Relaxed structures: ScNbRuIn

A uniaxial stress strained ScNbRuIn along [100]. Positive strain is tensile. The atoms and the rest of the lattice relaxed, so that the only stress is the imposed one.

ScNbRuIn (P4mm), relaxed in PBEsol (VASP):
{"group": "P4mm", "cell": {"a": 3.058, "c": 7.777}, "sites": [["In", "1b", 0.5, 0.5, 0.7018], ["Nb", "1a", 0, 0, 0.4236], ["Ru", "1b", 0.5, 0.5, 0.2235], ["Sc", "1a", 0, 0, 0.0061]]}

ScNbRuIn (P4mm), -0.8% uniaxial strain along [100], relaxed in r2SCAN (VASP):
{"group": "Pmm2", "cell": {"a": 3.059, "b": 3.087, "c": 7.894}, "sites": [["In", "1d", 0.5, 0.5, 0.7008], ["Nb", "1a", 0, 0, 0.4229], ["Ru", "1d", 0.5, 0.5, 0.2241], ["Sc", "1a", 0, 0, 0.0072]]}

ScNbRuIn (P4mm), -0.8% uniaxial strain along [100], relaxed in PBEsol (VASP):
{"group": "Pmm2", "cell": {"a": 3.034, "b": 3.061, "c": 7.808}, "sites": [["In", "1d", 0.5, 0.5, 0.7019], ["Nb", "1a", 0, 0, 0.4234], ["Ru", "1d", 0.5, 0.5, 0.2233], ["Sc", "1a", 0, 0, 0.0063]]}

ScNbRuIn (P4mm), +0.8% uniaxial strain along [100], relaxed in r2SCAN (VASP):
{"group": "Pmm2", "cell": {"a": 3.081, "b": 3.109, "c": 7.836}, "sites": [["In", "1d", 0.5, 0.5, 0.2994], ["Nb", "1a", 0, 0, 0.5767], ["Ru", "1d", 0.5, 0.5, 0.7757], ["Sc", "1a", 0, 0, 0.9932]]}

ScNbRuIn (P4mm), +0.8% uniaxial strain along [100], relaxed in PBEsol (VASP):
{"group": "Pmm2", "cell": {"a": 3.056, "b": 3.083, "c": 7.744}, "sites": [["In", "1d", 0.5, 0.5, 0.2983], ["Nb", "1a", 0, 0, 0.5761], ["Ru", "1d", 0.5, 0.5, 0.7764], ["Sc", "1a", 0, 0, 0.9941]]}

ScNbRuIn (P4mm), +1.6% uniaxial strain along [100], relaxed in r2SCAN (VASP):
{"group": "Pmm2", "cell": {"a": 3.079, "b": 3.133, "c": 7.804}, "sites": [["In", "1d", 0.5, 0.5, 0.2995], ["Nb", "1a", 0, 0, 0.5765], ["Ru", "1d", 0.5, 0.5, 0.7755], ["Sc", "1a", 0, 0, 0.9934]]}

ScNbRuIn (P4mm), +1.6% uniaxial strain along [100], relaxed in PBEsol (VASP):
{"group": "Pmm2", "cell": {"a": 3.056, "b": 3.107, "c": 7.707}, "sites": [["In", "1d", 0.5, 0.5, 0.2984], ["Nb", "1a", 0, 0, 0.5758], ["Ru", "1d", 0.5, 0.5, 0.7763], ["Sc", "1a", 0, 0, 0.9945]]}

ScNbRuIn (P4mm), +1.6% uniaxial strain along [100], other dimensions held, relaxed in r2SCAN (VASP):
{"group": "Pmm2", "cell": {"a": 3.084, "b": 3.133, "c": 7.865}, "sites": [["In", "1d", 0.5, 0.5, 0.3003], ["Nb", "1a", 0, 0, 0.5774], ["Ru", "1d", 0.5, 0.5, 0.775], ["Sc", "1a", 0, 0, 0.9924]]}

ScNbRuIn (P4mm), +1.6% uniaxial strain along [100], other dimensions held, relaxed in PBEsol (VASP):
{"group": "Pmm2", "cell": {"a": 3.058, "b": 3.107, "c": 7.776}, "sites": [["In", "1d", 0.5, 0.5, 0.2992], ["Nb", "1a", 0, 0, 0.5768], ["Ru", "1d", 0.5, 0.5, 0.7757], ["Sc", "1a", 0, 0, 0.9933]]}
